Relaxed structures: V2Mn3Al

A uniaxial stress strained V2Mn3Al along [100]. Positive strain is tensile. Indices refer to the conventional cell of the ordered crystal (Cmmm). On the cubic axes of the simpler crystal in which Al and V aren't told apart, [100] is of the type <110>. The atoms and the rest of the lattice relaxed, so that the only stress is the imposed one.

V2Mn3Al (Cmmm), -0.8% uniaxial strain along [100], spin-polarized, relaxed in r2SCAN (doubtful):
{"group": "Cmmm", "cell": {"a": 4.211, "b": 12.727, "c": 3.043}, "sites": [["Al", "2a", 0, 0, 0], ["Mn", "2c", 0, 0.5, 0.5], ["Mn", "4j", 0, 0.1696, 0.5], ["V", "4i", 0, 0.3375, 0]]}

V2Mn3Al (Cmmm), -0.8% uniaxial strain along [100], spin-polarized, relaxed in PBEsol (doubtful):
{"group": "Cmmm", "cell": {"a": 4.006, "b": 12.086, "c": 2.886}, "sites": [["Al", "2a", 0, 0, 0], ["Mn", "2c", 0, 0.5, 0.5], ["Mn", "4j", 0, 0.1721, 0.5], ["V", "4i", 0, 0.3375, 0]]}

V2Mn3Al (Cmmm), +0.8% uniaxial strain along [100], spin-polarized, relaxed in r2SCAN (doubtful):
{"group": "Cmmm", "cell": {"a": 4.278, "b": 12.737, "c": 3.028}, "sites": [["Al", "2a", 0, 0, 0], ["Mn", "2c", 0, 0.5, 0.5], ["Mn", "4j", 0, 0.1699, 0.5], ["V", "4i", 0, 0.3373, 0]]}

V2Mn3Al (Cmmm), +0.8% uniaxial strain along [100], spin-polarized, relaxed in PBEsol (doubtful):
{"group": "Cmmm", "cell": {"a": 4.071, "b": 12.032, "c": 2.875}, "sites": [["Al", "2a", 0, 0, 0], ["Mn", "2c", 0, 0.5, 0.5], ["Mn", "4j", 0, 0.1726, 0.5], ["V", "4i", 0, 0.3372, 0]]}

V2Mn3Al (Cmmm), +1.6% uniaxial strain along [100], spin-polarized, relaxed in r2SCAN (doubtful):
{"group": "Cmmm", "cell": {"a": 4.312, "b": 12.741, "c": 3.022}, "sites": [["Al", "2a", 0, 0, 0], ["Mn", "2c", 0, 0.5, 0.5], ["Mn", "4j", 0, 0.17, 0.5], ["V", "4i", 0, 0.3372, 0]]}

V2Mn3Al (Cmmm), +1.6% uniaxial strain along [100], spin-polarized, relaxed in PBEsol (doubtful):
{"group": "Cmmm", "cell": {"a": 4.103, "b": 12.004, "c": 2.87}, "sites": [["Al", "2a", 0, 0, 0], ["Mn", "2c", 0, 0.5, 0.5], ["Mn", "4j", 0, 0.1728, 0.5], ["V", "4i", 0, 0.337, 0]]}

V2Mn3Al (Cmmm), +1.6% uniaxial strain along [100], other dimensions held, spin-polarized, relaxed in r2SCAN (doubtful):
{"group": "Cmmm", "cell": {"a": 4.312, "b": 12.732, "c": 3.035}, "sites": [["Al", "2a", 0, 0, 0], ["Mn", "2c", 0, 0.5, 0.5], ["Mn", "4j", 0, 0.17, 0.5], ["V", "4i", 0, 0.3373, 0]]}

V2Mn3Al (Cmmm), +1.6% uniaxial strain along [100], other dimensions held, spin-polarized, relaxed in PBEsol (doubtful):
{"group": "Cmmm", "cell": {"a": 4.103, "b": 12.059, "c": 2.88}, "sites": [["Al", "2a", 0, 0, 0], ["Mn", "2c", 0, 0.5, 0.5], ["Mn", "4j", 0, 0.1728, 0.5], ["V", "4i", 0, 0.3371, 0]]}
